Relaxed structures: Ta2W2CN3

Films of Ta2W2CN3 with (11-20) faces were cut to different thicknesses. Each has the bulk's composition, and bare surfaces. The in-plane lattice was held at the bulk's, and all atoms relaxed.

Ta2W2CN3 (P3m1), relaxed in PBEsol:
{"group": "P3m1", "cell": {"a": 2.911, "c": 11.378}, "sites": [["C", "1a", 0, 0, 0.2422], ["N", "1a", 0, 0, 0.5032], ["N", "1a", 0, 0, 0.7556], ["N", "1a", 0, 0, 0.9977], ["Ta", "1b", "1/3", "2/3", 0.3735], ["Ta", "1b", "1/3", "2/3", 0.6274], ["W", "1b", "1/3", "2/3", 0.1239], ["W", "1b", "1/3", "2/3", 0.8765]]}

The (11-20) surface of Ta2W2CN3 (P3m1), 4.4 Å film, relaxed in PBEsol:
24
Lattice="11.3782 0 0 0 5.0412 0 0 0 15.9108" pbc="T T F"
Ta 4.218 0.922 6.572
Ta 7.149 0.94 6.557
W 9.993 0.954 6.645
N 5.661 2.372 6.632
C 8.589 2.437 6.614
N 0.018 2.494 6.64
N 2.827 2.451 6.615
W 1.392 0.986 6.689
Ta 4.247 3.309 7.955
Ta 7.115 3.311 7.955
W 1.414 3.385 7.955
W 9.937 3.382 7.955
N 0.018 4.986 7.955
N 2.835 4.992 7.955
N 5.63 4.989 7.955
C 8.581 5.029 7.955
W 1.392 0.986 9.221
Ta 4.218 0.922 9.339
W 9.993 0.954 9.265
N 5.661 2.372 9.278
C 8.589 2.437 9.297
N 0.018 2.494 9.271
N 2.827 2.451 9.296
Ta 7.149 0.94 9.354

The (11-20) surface of Ta2W2CN3 (P3m1), 5.8 Å film, relaxed in PBEsol:
32
Lattice="11.3782 0 0 0 5.0412 0 0 0 17.3662" pbc="T T F"
Ta 4.216 0.933 6.588
Ta 7.147 0.945 6.555
N 2.802 2.427 6.64
C 8.591 2.432 6.612
W 1.401 0.959 6.718
W 9.982 0.969 6.665
N 5.668 2.372 6.653
N 0.026 2.45 6.65
C 8.586 0.01 7.94
Ta 4.248 3.341 7.915
W 1.416 3.373 7.913
Ta 7.123 3.36 7.905
W 9.951 3.379 7.928
N 2.818 5.015 7.944
N 5.649 5.024 7.898
N 0.022 5.019 7.981
W 9.951 0.859 9.438
N 0.022 2.498 9.385
N 2.818 2.495 9.422
C 8.586 2.531 9.426
Ta 4.248 0.821 9.452
Ta 7.123 0.84 9.461
W 1.416 0.852 9.453
N 5.649 2.504 9.468
W 1.401 3.48 10.648
W 9.982 3.489 10.702
N 2.802 4.948 10.726
N 5.668 4.892 10.713
N 0.026 4.971 10.716
Ta 4.216 3.454 10.778
Ta 7.147 3.466 10.811
C 8.591 4.953 10.754

The (11-20) surface of Ta2W2CN3 (P3m1), 7.3 Å film, relaxed in PBEsol:
40
Lattice="11.3782 0 0 0 5.0412 0 0 0 18.8216" pbc="T T F"
Ta 7.148 0.948 6.538
Ta 4.214 0.933 6.575
W 9.989 0.948 6.65
N 5.661 2.372 6.646
C 8.606 2.424 6.615
W 1.399 0.957 6.695
N 0.034 2.45 6.677
N 2.789 2.433 6.652
Ta 4.244 3.348 7.912
Ta 7.124 3.358 7.904
W 9.953 3.379 7.941
N 5.647 5.025 7.912
C 8.596 5.037 7.932
W 1.411 3.375 7.953
N 0.031 5.018 8.001
N 2.796 5.016 7.969
W 1.414 0.828 9.411
Ta 4.249 0.839 9.411
W 9.957 0.841 9.411
Ta 7.117 0.85 9.411
N 0.035 2.528 9.411
N 2.803 2.533 9.411
N 5.657 2.542 9.411
C 8.601 2.546 9.411
N 0.031 5.018 10.82
Ta 4.244 3.348 10.909
W 1.411 3.375 10.869
Ta 7.124 3.358 10.917
W 9.953 3.379 10.881
N 2.796 5.016 10.853
N 5.647 5.025 10.909
C 8.596 5.037 10.89
W 1.399 0.957 12.127
N 0.034 2.45 12.145
Ta 4.214 0.933 12.246
W 9.989 0.948 12.172
N 2.789 2.433 12.169
N 5.661 2.372 12.176
C 8.606 2.424 12.207
Ta 7.148 0.948 12.284
